Computed properties of BaO3 (Aea2)

The starting structure is a calculated one from the Open Quantum Materials Database.

We optimised the atoms and lattice with plane-wave r2SCAN in our DFT code, keeping the symmetry. For comparison we relaxed it with the hybrid HSE06 (our DFT code), PBEsol (our DFT code) and the hybrid PBE0+SOC (our DFT code).

Computing times, on virtual CPUs of a shared AMD EPYC server
Method | k-points | One run
r2SCAN (our DFT code) | 4×5×5 | 48 s on 1 CPU
PBEsol (our DFT code) | 4×5×5 | 31 s on 1 CPU
r2SCAN+D3(BJ) (our DFT code) | 4×5×5 | 27 s on 1 CPU
HSE06 (our DFT code) | 3×3×3 | 40 s on 1 CPU
PBE0+SOC (our DFT code) | 3×3×3 | 2.7 min on 2 CPUs
One run is the wall time to compute the 8-atom cell from scratch, at fixed geometry with those k-points, plus any analysis of its bands, orbitals and charges, which differs between methods. Semilocal runs correct the energies, forces and stresses of HSE06 (our DFT code) and PBE0+SOC (our DFT code) for a coarse k-mesh, and a single run's time leaves them out.

The PBE0+SOC k-mesh misses a band edge, which was reached by a step of 0.43 eV along the r2SCAN bands. PBE0 is a global hybrid on PBE. PBE0 typically makes a semiconductor's gap 0.5 eV too wide. The HSE06 k-mesh is coarse, which can put its gap about 0.05 eV off.

The crystal is orthorhombic, Aea2 (No. 41), with a = 5.865 Å, b = 7.222 Å, c = 6.332 Å. Its sites are O 4a (0, 0, 0.471), 8b (0.407, 0.144, 0.105); Ba 4a (0, 0, 0.999).

Band gap (eV): r2SCAN gives 2.99, HSE06 gives 4.30, PBEsol gives 2.40, PBE0+SOC gives 5.22
Formation energy (eV/atom): r2SCAN gives −1.471, HSE06 gives −1.348, PBEsol gives −1.438
Volume per atom (Å³): r2SCAN gives 16.76, HSE06 gives 16.99, PBEsol gives 16.37, PBE0+SOC gives 16.97
Mean static permittivity: r2SCAN gives 10.2, PBEsol gives 10.2
Bulk modulus (GPa): HSE06 gives 49, PBEsol gives 53, PBE0+SOC gives 49
Harmonic-mean electron mass (m_e): r2SCAN gives 1.247, HSE06 gives 0.936, PBEsol gives 1.236

In r2SCAN the gap is direct; the valence edge is mainly O p. Local-orbital optB88-vdW in the program SIESTA disagrees on the formation energy, giving −1.842 eV/atom. The machine-learned potential MACE-MPA-0 has no result, as it relaxes the crystal to another structure.

At 0 K, r2SCAN finds no imaginary vibration at the zone centre.